Relaxed structures: KO4Cl

The outermost plane of O on both faces of a (001) film of KO4Cl was replaced by S or Se. The film has 24 atoms in its cell. They relaxed, at the in-plane lattice that an earlier step gave it.

A (001) film of KO4Cl, about 7 Å thick, relaxed in PBE (Quantum ESPRESSO):
24
Lattice="9.0374 0 0 0 5.8089 0 0 0 19.5842" pbc="T T F"
O 2.684 4.357 6.492
O 5.092 4.357 6.601
Cl 3.86 4.357 7.363
K 1.578 1.452 7.541
O 8.32 3.151 7.476
O 8.32 5.562 7.476
O 3.807 3.155 8.24
O 3.807 5.558 8.24
Cl 8.384 4.357 8.311
K 6.146 1.452 8.687
O 0.599 4.357 9.075
O 7.234 4.357 9.235
O 1.804 1.452 10.349
O 8.439 1.452 10.509
K 2.891 4.357 10.897
O 5.23 0.251 11.345
Cl 0.653 1.452 11.273
O 5.23 2.654 11.345
K 7.46 4.357 12.043
O 0.717 0.247 12.109
O 0.717 2.658 12.109
Cl 5.178 1.452 12.221
O 3.945 1.452 12.983
O 6.354 1.452 13.092

A (001) film of KO4Cl, about 7 Å thick, with S for the outermost O, relaxed in PBE (Quantum ESPRESSO):
24
Lattice="9.0374 0 0 0 5.8089 0 0 0 19.6099" pbc="T T F"
S 2.261 4.357 5.945
S 5.529 4.357 6.141
Cl 3.857 4.357 7.152
K 1.515 1.452 7.475
O 8.309 3.153 7.588
O 8.309 5.56 7.588
O 3.787 3.149 8.046
O 3.787 5.564 8.046
Cl 8.372 4.357 8.427
K 6.165 1.452 8.629
O 0.58 4.357 9.194
O 7.214 4.357 9.343
O 1.823 1.452 10.267
O 8.457 1.452 10.416
K 2.873 4.357 10.981
Cl 0.666 1.452 11.183
O 5.25 0.245 11.564
O 5.25 2.66 11.564
O 0.728 0.249 12.021
O 0.728 2.656 12.021
K 7.522 4.357 12.135
Cl 5.18 1.452 12.458
S 3.508 1.452 13.469
S 6.777 1.452 13.665

A (001) film of KO4Cl, about 7 Å thick, with Se for the outermost O, relaxed in PBE (Quantum ESPRESSO):
24
Lattice="9.0374 0 0 0 5.8089 0 0 0 19.6099" pbc="T T F"
Se 2.117 4.357 5.644
Se 5.709 4.357 5.801
Cl 3.89 4.357 6.943
K 1.532 1.452 7.453
O 8.342 3.153 7.612
O 8.342 5.56 7.612
O 3.837 3.14 7.83
O 3.837 5.574 7.83
K 6.197 1.452 8.42
Cl 8.393 4.357 8.452
O 0.593 4.357 9.231
O 7.22 4.357 9.348
O 1.818 1.452 10.262
O 8.445 1.452 10.379
Cl 0.644 1.452 11.158
K 2.84 4.357 11.19
O 5.201 0.235 11.78
O 5.201 2.669 11.78
O 0.696 0.249 11.998
O 0.696 2.656 11.998
K 7.506 4.357 12.157
Cl 5.147 1.452 12.667
Se 3.328 1.452 13.809
Se 6.921 1.452 13.966
